Relaxed structures: C6H10Cl4N4Pt

Hydrostatic pressure was applied to C6H10Cl4N4Pt. The atoms and the lattice relaxed at each pressure.

C6H10Cl4N4Pt (P-1), relaxed in r2SCAN+rVV10 (our DFT code):
{"group": "P-1", "cell": {"a": 6.99, "b": 7.003, "c": 7.199, "alpha": 65.59, "beta": 71.24, "gamma": 80.43}, "sites": [["C", "2i", 0.0514, 0.7963, 0.2564], ["C", "2i", 0.102, 0.2537, 0.554], ["C", "2i", 0.2235, 0.8142, 0.3039], ["Cl", "2i", 0.27, 0.3618, 0.924], ["Cl", "2i", 0.422, 0.8318, 0.7773], ["H", "2i", 0.0415, 0.8147, 0.1039], ["H", "2i", 0.0925, 0.3011, 0.2424], ["H", "2i", 0.2594, 0.7788, 0.6028], ["H", "2i", 0.2599, 0.2815, 0.5154], ["H", "2i", 0.376, 0.852, 0.2053], ["N", "2i", 0.024, 0.2644, 0.4028], ["N", "2i", 0.1731, 0.7761, 0.511], ["Pt", "1e", 0.5, 0.5, 0]]}

C6H10Cl4N4Pt (P-1), at 0.5 GPa, relaxed in HSE06+D3 (VASP):
{"group": "P-1", "cell": {"a": 7.004, "b": 7.064, "c": 7.205, "alpha": 65.64, "beta": 71.53, "gamma": 80.24}, "sites": [["C", "2i", 0.054, 0.7987, 0.256], ["C", "2i", 0.0979, 0.2542, 0.5554], ["C", "2i", 0.2242, 0.8175, 0.3053], ["Cl", "2i", 0.2684, 0.3611, 0.9311], ["Cl", "2i", 0.4224, 0.8262, 0.7755], ["H", "2i", 0.0442, 0.8181, 0.1033], ["H", "2i", 0.0893, 0.3027, 0.2446], ["H", "2i", 0.2542, 0.2834, 0.5188], ["H", "2i", 0.2596, 0.7797, 0.6037], ["H", "2i", 0.3751, 0.8577, 0.2077], ["N", "2i", 0.0206, 0.2659, 0.4039], ["N", "2i", 0.1737, 0.777, 0.5118], ["Pt", "1e", 0.5, 0.5, 0]]}

C6H10Cl4N4Pt (P-1), at 0.5 GPa, relaxed in rVV10 (our DFT code):
{"group": "P-1", "cell": {"a": 6.949, "b": 6.995, "c": 7.173, "alpha": 70.98, "beta": 65.95, "gamma": 79.98}, "sites": [["C", "2i", 0.1824, 0.7732, 0.7032], ["C", "2i", 0.2, 0.9464, 0.7505], ["C", "2i", 0.2527, 0.1004, 0.5589], ["Cl", "2i", 0.162, 0.5765, 0.2291], ["Cl", "2i", 0.3594, 0.2659, 0.9236], ["H", "2i", 0.1427, 0.6206, 0.8029], ["H", "2i", 0.1797, 0.9566, 0.9046], ["H", "2i", 0.2197, 0.7362, 0.4011], ["H", "2i", 0.2809, 0.2587, 0.5204], ["H", "2i", 0.3038, 0.0901, 0.2431], ["N", "2i", 0.2237, 0.823, 0.4934], ["N", "2i", 0.2656, 0.0217, 0.4055], ["Pt", "1e", 0.5, 0.5, 0]]}

C6H10Cl4N4Pt (P-1), at 0.5 GPa, relaxed in r2SCAN+D3(BJ) (our DFT code):
{"group": "P-1", "cell": {"a": 6.933, "b": 6.957, "c": 7.139, "alpha": 71.1, "beta": 65.91, "gamma": 79.93}, "sites": [["C", "2i", 0.1824, 0.7754, 0.7009], ["C", "2i", 0.2017, 0.9481, 0.748], ["C", "2i", 0.2547, 0.1011, 0.5564], ["Cl", "2i", 0.1659, 0.5762, 0.2256], ["Cl", "2i", 0.3631, 0.2684, 0.9231], ["H", "2i", 0.1422, 0.6233, 0.8006], ["H", "2i", 0.1825, 0.9585, 0.9015], ["H", "2i", 0.2193, 0.7385, 0.4], ["H", "2i", 0.2844, 0.2589, 0.5172], ["H", "2i", 0.304, 0.0901, 0.2427], ["N", "2i", 0.2227, 0.8251, 0.492], ["N", "2i", 0.2659, 0.0222, 0.4044], ["Pt", "1e", 0.5, 0.5, 0]]}

C6H10Cl4N4Pt (P-1), at 0.5 GPa, relaxed in r2SCAN+rVV10 (our DFT code):
{"group": "P-1", "cell": {"a": 6.903, "b": 6.93, "c": 7.149, "alpha": 70.98, "beta": 65.65, "gamma": 79.95}, "sites": [["C", "2i", 0.1826, 0.7763, 0.7005], ["C", "2i", 0.2029, 0.9498, 0.7467], ["C", "2i", 0.2555, 0.1036, 0.5547], ["Cl", "2i", 0.1634, 0.5783, 0.2242], ["Cl", "2i", 0.3621, 0.2697, 0.9211], ["H", "2i", 0.1424, 0.6232, 0.8008], ["H", "2i", 0.1845, 0.9601, 0.9], ["H", "2i", 0.2177, 0.7393, 0.4003], ["H", "2i", 0.2858, 0.2623, 0.5146], ["H", "2i", 0.3031, 0.0927, 0.2415], ["N", "2i", 0.222, 0.8263, 0.4918], ["N", "2i", 0.2654, 0.0244, 0.4034], ["Pt", "1e", 0.5, 0.5, 0]]}

C6H10Cl4N4Pt (P-1), at 1 GPa, relaxed in HSE06+D3 (VASP):
{"group": "P-1", "cell": {"a": 6.95, "b": 6.957, "c": 7.152, "alpha": 65.77, "beta": 71.34, "gamma": 79.95}, "sites": [["C", "2i", 0.052, 0.7996, 0.254], ["C", "2i", 0.1004, 0.2555, 0.5553], ["C", "2i", 0.2236, 0.8195, 0.3026], ["Cl", "2i", 0.2694, 0.36, 0.9275], ["Cl", "2i", 0.4214, 0.8307, 0.775], ["H", "2i", 0.0417, 0.8197, 0.1004], ["H", "2i", 0.0906, 0.3048, 0.2427], ["H", "2i", 0.2576, 0.2864, 0.5176], ["H", "2i", 0.26, 0.7811, 0.6026], ["H", "2i", 0.3753, 0.8614, 0.2037], ["N", "2i", 0.022, 0.2674, 0.4033], ["N", "2i", 0.1735, 0.7774, 0.5107], ["Pt", "1e", 0.5, 0.5, 0]]}

C6H10Cl4N4Pt (P-1), at 1 GPa, relaxed in rVV10 (our DFT code):
{"group": "P-1", "cell": {"a": 6.87, "b": 6.943, "c": 7.123, "alpha": 70.77, "beta": 66.17, "gamma": 79.3}, "sites": [["C", "2i", 0.1794, 0.7726, 0.7074], ["C", "2i", 0.1991, 0.9469, 0.7537], ["C", "2i", 0.2543, 0.1006, 0.5601], ["Cl", "2i", 0.1584, 0.5761, 0.2306], ["Cl", "2i", 0.3618, 0.264, 0.9218], ["H", "2i", 0.1372, 0.6199, 0.8085], ["H", "2i", 0.1788, 0.9579, 0.9084], ["H", "2i", 0.2167, 0.7343, 0.4042], ["H", "2i", 0.2849, 0.2594, 0.5204], ["H", "2i", 0.3061, 0.0886, 0.2429], ["N", "2i", 0.2221, 0.8215, 0.4963], ["N", "2i", 0.2667, 0.0209, 0.4065], ["Pt", "1e", 0.5, 0.5, 0]]}

C6H10Cl4N4Pt (P-1), at 1 GPa, relaxed in r2SCAN+D3(BJ) (our DFT code):
{"group": "P-1", "cell": {"a": 6.85, "b": 6.907, "c": 7.092, "alpha": 70.87, "beta": 65.94, "gamma": 79.57}, "sites": [["C", "2i", 0.1796, 0.7761, 0.7042], ["C", "2i", 0.201, 0.9499, 0.75], ["C", "2i", 0.2566, 0.1031, 0.556], ["Cl", "2i", 0.1618, 0.5772, 0.2263], ["Cl", "2i", 0.3627, 0.2694, 0.9197], ["H", "2i", 0.1371, 0.6235, 0.8055], ["H", "2i", 0.1817, 0.9609, 0.9041], ["H", "2i", 0.2164, 0.738, 0.402], ["H", "2i", 0.2888, 0.2615, 0.5153], ["H", "2i", 0.306, 0.0909, 0.2409], ["N", "2i", 0.2212, 0.8252, 0.4937], ["N", "2i", 0.2672, 0.0232, 0.4039], ["Pt", "1e", 0.5, 0.5, 0]]}

C6H10Cl4N4Pt (P-1), at 1 GPa, relaxed in r2SCAN+rVV10 (our DFT code):
{"group": "P-1", "cell": {"a": 6.825, "b": 6.879, "c": 7.104, "alpha": 70.74, "beta": 65.75, "gamma": 79.43}, "sites": [["C", "2i", 0.1797, 0.7765, 0.7043], ["C", "2i", 0.2019, 0.9513, 0.7489], ["C", "2i", 0.2572, 0.1049, 0.5546], ["Cl", "2i", 0.1595, 0.5789, 0.225], ["Cl", "2i", 0.3631, 0.2696, 0.9184], ["H", "2i", 0.137, 0.6231, 0.8064], ["H", "2i", 0.1833, 0.9625, 0.9027], ["H", "2i", 0.2149, 0.7378, 0.4031], ["H", "2i", 0.2899, 0.2643, 0.5128], ["H", "2i", 0.3056, 0.092, 0.2402], ["N", "2i", 0.2205, 0.8255, 0.4942], ["N", "2i", 0.2667, 0.0244, 0.4034], ["Pt", "1e", 0.5, 0.5, 0]]}

C6H10Cl4N4Pt (P-1), at 1.5 GPa, relaxed in r2SCAN+rVV10 (our DFT code):
{"group": "P-1", "cell": {"a": 6.766, "b": 6.833, "c": 7.07, "alpha": 70.51, "beta": 65.77, "gamma": 79.1}, "sites": [["C", "2i", 0.1772, 0.7768, 0.707], ["C", "2i", 0.2012, 0.9528, 0.7503], ["C", "2i", 0.2588, 0.1064, 0.5539], ["Cl", "2i", 0.1566, 0.5795, 0.2255], ["Cl", "2i", 0.3636, 0.2697, 0.9158], ["H", "2i", 0.1324, 0.623, 0.8108], ["H", "2i", 0.1824, 0.9647, 0.9045], ["H", "2i", 0.2127, 0.7367, 0.4051], ["H", "2i", 0.2938, 0.2664, 0.5106], ["H", "2i", 0.3077, 0.0919, 0.2387], ["N", "2i", 0.2192, 0.8251, 0.4958], ["N", "2i", 0.2679, 0.0247, 0.4029], ["Pt", "1e", 0.5, 0.5, 0]]}

C6H10Cl4N4Pt (P-1), at 2 GPa, relaxed in HSE06+D3 (VASP):
{"group": "P-1", "cell": {"a": 6.812, "b": 6.851, "c": 7.065, "alpha": 70.86, "beta": 66.14, "gamma": 79.09}, "sites": [["C", "2i", 0.1751, 0.7773, 0.7041], ["C", "2i", 0.1982, 0.9517, 0.7497], ["C", "2i", 0.2587, 0.1033, 0.5545], ["Cl", "2i", 0.163, 0.5792, 0.2259], ["Cl", "2i", 0.3616, 0.2692, 0.9217], ["H", "2i", 0.1285, 0.6252, 0.8065], ["H", "2i", 0.1772, 0.9641, 0.9042], ["H", "2i", 0.215, 0.7367, 0.4021], ["H", "2i", 0.294, 0.2618, 0.5133], ["H", "2i", 0.31, 0.0889, 0.2398], ["N", "2i", 0.2205, 0.8249, 0.4933], ["N", "2i", 0.2704, 0.0217, 0.4028], ["Pt", "1e", 0.5, 0.5, 0]]}

C6H10Cl4N4Pt (P-1), at 2 GPa, relaxed in rVV10 (our DFT code):
{"group": "P-1", "cell": {"a": 6.748, "b": 6.866, "c": 7.054, "alpha": 70.33, "beta": 66.28, "gamma": 78.74}, "sites": [["C", "2i", 0.1746, 0.7743, 0.7118], ["C", "2i", 0.1979, 0.9507, 0.755], ["C", "2i", 0.2579, 0.1039, 0.5573], ["Cl", "2i", 0.1525, 0.5778, 0.2307], ["Cl", "2i", 0.362, 0.2661, 0.9155], ["H", "2i", 0.1279, 0.6213, 0.8162], ["H", "2i", 0.1771, 0.9632, 0.9104], ["H", "2i", 0.2124, 0.7328, 0.4072], ["H", "2i", 0.293, 0.2636, 0.5142], ["H", "2i", 0.3105, 0.0886, 0.2384], ["N", "2i", 0.2198, 0.8214, 0.4984], ["N", "2i", 0.2696, 0.0218, 0.4042], ["Pt", "1e", 0.5, 0.5, 0]]}

C6H10Cl4N4Pt (P-1), at 2 GPa, relaxed in r2SCAN+D3(BJ) (our DFT code):
{"group": "P-1", "cell": {"a": 6.731, "b": 6.816, "c": 7.026, "alpha": 70.39, "beta": 66.05, "gamma": 78.76}, "sites": [["C", "2i", 0.1741, 0.7771, 0.7094], ["C", "2i", 0.1992, 0.9534, 0.7521], ["C", "2i", 0.26, 0.106, 0.554], ["Cl", "2i", 0.1557, 0.5787, 0.2268], ["Cl", "2i", 0.3643, 0.2699, 0.9141], ["H", "2i", 0.1269, 0.6242, 0.8141], ["H", "2i", 0.1794, 0.966, 0.9069], ["H", "2i", 0.2115, 0.7357, 0.4059], ["H", "2i", 0.2969, 0.2655, 0.5099], ["H", "2i", 0.3108, 0.0899, 0.2373], ["N", "2i", 0.2185, 0.8243, 0.4967], ["N", "2i", 0.2699, 0.0235, 0.4025], ["Pt", "1e", 0.5, 0.5, 0]]}

C6H10Cl4N4Pt (P-1), at 2 GPa, relaxed in r2SCAN+rVV10 (our DFT code):
{"group": "P-1", "cell": {"a": 6.71, "b": 6.8, "c": 7.027, "alpha": 70.28, "beta": 65.93, "gamma": 78.64}, "sites": [["C", "2i", 0.1739, 0.7772, 0.71], ["C", "2i", 0.2001, 0.9537, 0.7522], ["C", "2i", 0.2609, 0.1068, 0.5537], ["Cl", "2i", 0.154, 0.5791, 0.2267], ["Cl", "2i", 0.3646, 0.2701, 0.9131], ["H", "2i", 0.1263, 0.6237, 0.8152], ["H", "2i", 0.181, 0.966, 0.907], ["H", "2i", 0.2101, 0.7359, 0.4068], ["H", "2i", 0.2988, 0.2667, 0.509], ["H", "2i", 0.3105, 0.091, 0.2372], ["N", "2i", 0.2175, 0.8247, 0.4974], ["N", "2i", 0.2695, 0.0243, 0.4026], ["Pt", "1e", 0.5, 0.5, 0]]}
